Relaxed structures: Na2InGaTe4

The Ga and In atoms of Na2InGaTe4 were arranged in different patterns on the sites that they share. All patterns used one cell of 16 atoms with 4 of these sites, and the atoms and the lattice relaxed.

Na2InGaTe4 (Fmm2), relaxed in HSE06 (VASP):
{"group": "Fmm2", "cell": {"a": 8.811, "b": 8.814, "c": 14.938}, "sites": [["Ga", "4a", 0, 0, 0.5], ["In", "4a", 0, 0, 0], ["Na", "8b", 0.25, 0.25, 0.25], ["Te", "8c", 0, 0.2374, 0.6078], ["Te", "8d", 0.2374, 0, 0.3922]]}

Na2InGaTe4 (Fmm2), relaxed in PBEsol (VASP):
{"group": "Fmm2", "cell": {"a": 8.738, "b": 8.743, "c": 14.918}, "sites": [["Ga", "4a", 0, 0, 0.5001], ["In", "4a", 0, 0, 0.9999], ["Na", "8b", 0.25, 0.25, 0.25], ["Te", "8c", 0, 0.2371, 0.6083], ["Te", "8d", 0.2369, 0, 0.3917]]}

Na2InGaTe4 (Fmm2), relaxed in r2SCAN (VASP):
{"group": "Fmm2", "cell": {"a": 8.811, "b": 8.814, "c": 14.887}, "sites": [["Ga", "4a", 0, 0, 0.5], ["In", "4a", 0, 0, 0.9999], ["Na", "8b", 0.25, 0.25, 0.2502], ["Te", "8c", 0, 0.2369, 0.6085], ["Te", "8d", 0.2369, 0, 0.3913]]}

Na2InGaTe4 (Fmm2), relaxed in SG4 (VASP):
{"group": "Fmm2", "cell": {"a": 8.725, "b": 8.73, "c": 14.981}, "sites": [["Ga", "4a", 0, 0, 0.5001], ["In", "4a", 0, 0, 0.9999], ["Na", "8b", 0.25, 0.25, 0.25], ["Te", "8c", 0, 0.237, 0.6078], ["Te", "8d", 0.2368, 0, 0.3922]]}

Na2InGaTe4 (Pmm2), relaxed in HSE06 (VASP):
{"group": "Pmm2", "cell": {"a": 4.394, "b": 8.811, "c": 7.487}, "sites": [["Ga", "1a", 0, 0, 0.9963], ["In", "1b", 0, 0.5, 0.003], ["Na", "2h", 0.5, 0.2392, 0.4995], ["Te", "1c", 0.5, 0, 0.2001], ["Te", "1d", 0.5, 0.5, 0.2325], ["Te", "2g", 0, 0.2398, 0.7845]]}

Na2InGaTe4 (Pmm2), relaxed in PBEsol (VASP):
{"group": "Pmm2", "cell": {"a": 4.356, "b": 8.743, "c": 7.476}, "sites": [["Ga", "1a", 0, 0, 0.9965], ["In", "1b", 0, 0.5, 0.0028], ["Na", "2h", 0.5, 0.2386, 0.4993], ["Te", "1c", 0.5, 0, 0.2009], ["Te", "1d", 0.5, 0.5, 0.2342], ["Te", "2g", 0, 0.2395, 0.7835]]}

Na2InGaTe4 (Pmm2), relaxed in r2SCAN (VASP):
{"group": "Pmm2", "cell": {"a": 4.392, "b": 8.812, "c": 7.459}, "sites": [["Ga", "1a", 0, 0, 0.9956], ["In", "1b", 0, 0.5, 0.0033], ["Na", "2h", 0.5, 0.2385, 0.4998], ["Te", "1c", 0.5, 0, 0.2008], ["Te", "1d", 0.5, 0.5, 0.2352], ["Te", "2g", 0, 0.2397, 0.7827]]}

Na2InGaTe4 (Pmm2), relaxed in SG4 (VASP):
{"group": "Pmm2", "cell": {"a": 4.35, "b": 8.729, "c": 7.508}, "sites": [["Ga", "1a", 0, 0, 0.9964], ["In", "1b", 0, 0.5, 0.0028], ["Na", "2h", 0.5, 0.2384, 0.4994], ["Te", "1c", 0.5, 0, 0.1998], ["Te", "1d", 0.5, 0.5, 0.2333], ["Te", "2g", 0, 0.2394, 0.7844]]}

Na2InGaTe4 (Amm2), relaxed in PBEsol (VASP):
{"group": "Amm2", "cell": {"a": 4.36, "b": 8.733, "c": 14.953}, "sites": [["Ga", "2a", 0, 0, 0.4977], ["In", "2a", 0, 0, 0.002], ["Na", "4e", 0.5, 0.2419, 0.7499], ["Te", "2b", 0.5, 0, 0.117], ["Te", "2b", 0.5, 0, 0.6004], ["Te", "4d", 0, 0.2408, 0.3916]]}

Na2InGaTe4 (Amm2), relaxed in r2SCAN (VASP):
{"group": "Amm2", "cell": {"a": 4.393, "b": 8.809, "c": 14.93}, "sites": [["Ga", "2a", 0, 0, 0.4977], ["In", "2a", 0, 0, 0.0021], ["Na", "4e", 0.5, 0.2425, 0.7495], ["Te", "2b", 0.5, 0, 0.1173], ["Te", "2b", 0.5, 0, 0.6008], ["Te", "4d", 0, 0.2408, 0.3915]]}

Na2InGaTe4 (Amm2), relaxed in SG4 (VASP):
{"group": "Amm2", "cell": {"a": 4.353, "b": 8.721, "c": 15.02}, "sites": [["Ga", "2a", 0, 0, 0.4979], ["In", "2a", 0, 0, 0.0018], ["Na", "4e", 0.5, 0.2424, 0.7499], ["Te", "2b", 0.5, 0, 0.1164], ["Te", "2b", 0.5, 0, 0.6], ["Te", "4d", 0, 0.2405, 0.3921]]}
